Relaxed structures: CaC2

Biaxial strain was applied to CaC2 in the (110) plane. Positive strain is tensile. The atoms and the rest of the lattice relaxed, so that the only stress is the imposed one.

CaC2 (I4/mmm), -1.2% biaxial strain in the (110) plane, relaxed in PBEsol (VASP):
{"group": "Fmmm", "cell": {"a": 5.344, "b": 5.432, "c": 6.27}, "sites": [["C", "8i", 0, 0, 0.3995], ["Ca", "4a", 0, 0, 0]]}

CaC2 (I4/mmm), -2.4% biaxial strain in the (110) plane, relaxed in PBEsol (VASP):
{"group": "Fmmm", "cell": {"a": 5.279, "b": 5.455, "c": 6.193}, "sites": [["C", "8i", 0, 0, 0.3985], ["Ca", "4a", 0, 0, 0]]}

CaC2 (I4/mmm), -3.6% biaxial strain in the (110) plane, relaxed in PBEsol (VASP):
{"group": "Fmmm", "cell": {"a": 5.215, "b": 5.477, "c": 6.117}, "sites": [["C", "8i", 0, 0, 0.3974], ["Ca", "4a", 0, 0, 0]]}

CaC2 (I4/mmm), -3.6% biaxial strain in the (110) plane, other dimensions held, relaxed in PBEsol (VASP):
{"group": "Fmmm", "cell": {"a": 5.215, "b": 5.409, "c": 6.117}, "sites": [["C", "8i", 0, 0, 0.3974], ["Ca", "4a", 0, 0, 0]]}
